Relaxed structures: CaSO4

In CaSO4, one Ca atom in 8 was replaced by Sr, Ag or In. All runs used one cell of 48 atoms, in which the atoms and the lattice relaxed.

CaSO4 (I41/a), relaxed in r2SCAN:
{"group": "I4_1/a", "origin": 2, "cell": {"a": 4.855, "c": 11.601}, "sites": [["Ca", "4a", 0, 0.25, 0.125], ["O", "16f", 0.1071, 0.0197, 0.6958], ["S", "4b", 0, 0.25, 0.625]]}

CaSO4 (I41/a), relaxed in PBEsol:
{"group": "I4_1/a", "origin": 2, "cell": {"a": 4.842, "c": 11.577}, "sites": [["Ca", "4a", 0, 0.25, 0.125], ["O", "16f", 0.1093, 0.0183, 0.6963], ["S", "4b", 0, 0.25, 0.625]]}

CaSO4 (I41/a), relaxed in r2SCAN+D3(BJ):
{"group": "I4_1/a", "origin": 2, "cell": {"a": 4.838, "c": 11.523}, "sites": [["Ca", "4a", 0, 0.25, 0.125], ["O", "16f", 0.1074, 0.0191, 0.6962], ["S", "4b", 0, 0.25, 0.625]]}

Sr substituting for Ca in CaSO4 (I41/a), 1 in 8, relaxed in r2SCAN:
{"group": "I-4", "cell": {"a": 6.894, "c": 23.394}, "sites": [["Ca", "2b", 0, 0, 0.5], ["Ca", "2c", 0, 0.5, 0.25], ["Ca", "2d", 0, 0.5, 0.75], ["Ca", "8g", 0.2459, 0.75, 0.3737], ["O", "8g", 0.0614, 0.8318, 0.2842], ["O", "8g", 0.0618, 0.832, 0.786], ["O", "8g", 0.0659, 0.3357, 0.0394], ["O", "8g", 0.0659, 0.3341, 0.5317], ["O", "8g", 0.0777, 0.6901, 0.6624], ["O", "8g", 0.0789, 0.1951, 0.9077], ["O", "8g", 0.0856, 0.6868, 0.161], ["O", "8g", 0.0858, 0.1821, 0.4093], ["S", "4e", 0, 0, 0.2491], ["S", "4f", 0, 0.5, 0.0036], ["S", "8g", 0.2453, 0.7489, 0.6267], ["Sr", "2a", 0, 0, 0]]}

Sr substituting for Ca in CaSO4 (I41/a), 1 in 8, relaxed in PBEsol:
{"group": "I-4", "cell": {"a": 6.873, "c": 23.356}, "sites": [["Ca", "2b", 0, 0, 0.5], ["Ca", "2c", 0, 0.5, 0.25], ["Ca", "2d", 0, 0.5, 0.75], ["Ca", "8g", 0.2458, 0.7498, 0.3736], ["O", "8g", 0.0609, 0.8299, 0.2845], ["O", "8g", 0.0614, 0.8302, 0.7861], ["O", "8g", 0.0652, 0.3322, 0.5318], ["O", "8g", 0.0653, 0.3337, 0.0397], ["O", "8g", 0.0759, 0.6903, 0.6626], ["O", "8g", 0.077, 0.1955, 0.9079], ["O", "8g", 0.0837, 0.6875, 0.1612], ["O", "8g", 0.084, 0.1826, 0.4095], ["S", "4e", 0, 0, 0.2492], ["S", "4f", 0, 0.5, 0.0037], ["S", "8g", 0.2454, 0.7488, 0.6267], ["Sr", "2a", 0, 0, 0]]}

Sr substituting for Ca in CaSO4 (I41/a), 1 in 8, relaxed in r2SCAN+D3(BJ):
{"group": "I-4", "cell": {"a": 6.871, "c": 23.237}, "sites": [["Ca", "2b", 0, 0, 0.5], ["Ca", "2c", 0, 0.5, 0.25], ["Ca", "2d", 0, 0.5, 0.75], ["Ca", "8g", 0.2461, 0.7503, 0.3738], ["O", "8g", 0.0615, 0.8313, 0.2844], ["O", "8g", 0.0619, 0.8315, 0.7862], ["O", "8g", 0.0661, 0.3354, 0.0393], ["O", "8g", 0.0661, 0.3336, 0.5322], ["O", "8g", 0.0774, 0.6901, 0.6626], ["O", "8g", 0.0788, 0.1947, 0.9079], ["O", "8g", 0.0849, 0.6866, 0.1612], ["O", "8g", 0.0851, 0.1822, 0.4095], ["S", "4e", 0, 0, 0.2491], ["S", "4f", 0, 0.5, 0.0033], ["S", "8g", 0.2455, 0.7492, 0.6267], ["Sr", "2a", 0, 0, 0]]}

Ag substituting for Ca in CaSO4 (I41/a), 1 in 8, spin-polarized, relaxed in r2SCAN:
{"group": "I-4", "cell": {"a": 6.844, "c": 23.438}, "sites": [["Ag", "2a", 0, 0, 0], ["Ca", "2b", 0, 0, 0.5], ["Ca", "2c", 0, 0.5, 0.25], ["Ca", "2d", 0, 0.5, 0.75], ["Ca", "8g", 0.2444, 0.2467, 0.1251], ["O", "8g", 0.0584, 0.33, 0.0336], ["O", "8g", 0.0588, 0.3297, 0.5368], ["O", "8g", 0.0608, 0.8305, 0.7861], ["O", "8g", 0.0613, 0.8305, 0.2841], ["O", "8g", 0.0767, 0.6953, 0.6609], ["O", "8g", 0.0774, 0.19, 0.41], ["O", "8g", 0.0824, 0.1915, 0.9081], ["O", "8g", 0.083, 0.6846, 0.1611], ["S", "4e", 0, 0, 0.2492], ["S", "4f", 0, 0.5, 0.5022], ["S", "8g", 0.2467, 0.2478, 0.3741]]}

Ag substituting for Ca in CaSO4 (I41/a), 1 in 8, spin-polarized, relaxed in PBEsol:
{"group": "I-4", "cell": {"a": 6.825, "c": 23.408}, "sites": [["Ag", "2a", 0, 0, 0], ["Ca", "2b", 0, 0, 0.5], ["Ca", "2c", 0, 0.5, 0.25], ["Ca", "2d", 0, 0.5, 0.75], ["Ca", "8g", 0.2441, 0.2463, 0.125], ["O", "8g", 0.058, 0.3283, 0.0338], ["O", "8g", 0.0583, 0.3279, 0.5371], ["O", "8g", 0.0604, 0.8287, 0.7864], ["O", "8g", 0.0609, 0.8288, 0.2841], ["O", "8g", 0.0747, 0.6961, 0.6612], ["O", "8g", 0.0755, 0.1902, 0.4102], ["O", "8g", 0.0807, 0.1921, 0.9082], ["O", "8g", 0.0814, 0.6847, 0.1613], ["S", "4e", 0, 0, 0.249], ["S", "4f", 0, 0.5, 0.5022], ["S", "8g", 0.2465, 0.2476, 0.3741]]}

Ag substituting for Ca in CaSO4 (I41/a), 1 in 8, spin-polarized, relaxed in r2SCAN+D3(BJ):
{"group": "I-4", "cell": {"a": 6.819, "c": 23.268}, "sites": [["Ag", "2a", 0, 0, 0], ["Ca", "2b", 0, 0, 0.5], ["Ca", "2c", 0, 0.5, 0.25], ["Ca", "2d", 0, 0.5, 0.75], ["Ca", "8g", 0.2444, 0.247, 0.125], ["O", "8g", 0.0586, 0.3295, 0.0337], ["O", "8g", 0.0591, 0.3292, 0.5371], ["O", "8g", 0.0608, 0.83, 0.7862], ["O", "8g", 0.0614, 0.83, 0.2844], ["O", "8g", 0.0768, 0.6949, 0.661], ["O", "8g", 0.0771, 0.1901, 0.4103], ["O", "8g", 0.0818, 0.1912, 0.9085], ["O", "8g", 0.082, 0.6849, 0.1611], ["S", "4e", 0, 0, 0.2493], ["S", "4f", 0, 0.5, 0.5022], ["S", "8g", 0.2469, 0.2481, 0.3743]]}

In substituting for Ca in CaSO4 (I41/a), 1 in 8, spin-polarized, relaxed in r2SCAN:
{"group": "I-4", "cell": {"a": 6.874, "c": 23.359}, "sites": [["Ca", "2b", 0, 0, 0.5], ["Ca", "2c", 0, 0.5, 0.25], ["Ca", "2d", 0, 0.5, 0.75], ["Ca", "8g", 0.2484, 0.2512, 0.1256], ["In", "2a", 0, 0, 0], ["O", "8g", 0.0611, 0.3316, 0.5343], ["O", "8g", 0.0612, 0.8312, 0.2845], ["O", "8g", 0.0613, 0.8313, 0.7858], ["O", "8g", 0.0618, 0.3327, 0.0368], ["O", "8g", 0.0782, 0.6917, 0.6616], ["O", "8g", 0.0792, 0.1931, 0.9082], ["O", "8g", 0.0825, 0.1866, 0.4099], ["O", "8g", 0.0835, 0.6869, 0.1608], ["S", "4e", 0, 0, 0.2494], ["S", "4f", 0, 0.5, 0.0007], ["S", "8g", 0.2472, 0.7506, 0.6261]]}

In substituting for Ca in CaSO4 (I41/a), 1 in 8, spin-polarized, relaxed in PBEsol:
{"group": "I-4", "cell": {"a": 6.854, "c": 23.339}, "sites": [["Ca", "2b", 0, 0, 0.5], ["Ca", "2c", 0, 0.5, 0.25], ["Ca", "2d", 0, 0.5, 0.75], ["Ca", "8g", 0.248, 0.2513, 0.1257], ["In", "2a", 0, 0, 0], ["O", "8g", 0.0601, 0.3297, 0.5344], ["O", "8g", 0.0607, 0.3307, 0.0372], ["O", "8g", 0.0608, 0.8294, 0.2846], ["O", "8g", 0.0608, 0.8295, 0.7861], ["O", "8g", 0.076, 0.6927, 0.6619], ["O", "8g", 0.0771, 0.1944, 0.9081], ["O", "8g", 0.0807, 0.1869, 0.41], ["O", "8g", 0.0819, 0.6872, 0.1611], ["S", "4e", 0, 0, 0.2493], ["S", "4f", 0, 0.5, 0.0008], ["S", "8g", 0.2468, 0.7506, 0.6262]]}

In substituting for Ca in CaSO4 (I41/a), 1 in 8, spin-polarized, relaxed in r2SCAN+D3(BJ):
{"group": "I-4", "cell": {"a": 6.851, "c": 23.195}, "sites": [["Ca", "2b", 0, 0, 0.5], ["Ca", "2c", 0, 0.5, 0.25], ["Ca", "2d", 0, 0.5, 0.75], ["Ca", "8g", 0.2486, 0.2512, 0.1255], ["In", "2a", 0, 0, 0], ["O", "8g", 0.0614, 0.8308, 0.2848], ["O", "8g", 0.0614, 0.3313, 0.5346], ["O", "8g", 0.0615, 0.8309, 0.786], ["O", "8g", 0.0621, 0.3323, 0.0369], ["O", "8g", 0.078, 0.6914, 0.6617], ["O", "8g", 0.0788, 0.1928, 0.9084], ["O", "8g", 0.0821, 0.1865, 0.4101], ["O", "8g", 0.083, 0.6867, 0.161], ["S", "4e", 0, 0, 0.2494], ["S", "4f", 0, 0.5, 0.0007], ["S", "8g", 0.2473, 0.7506, 0.6261]]}
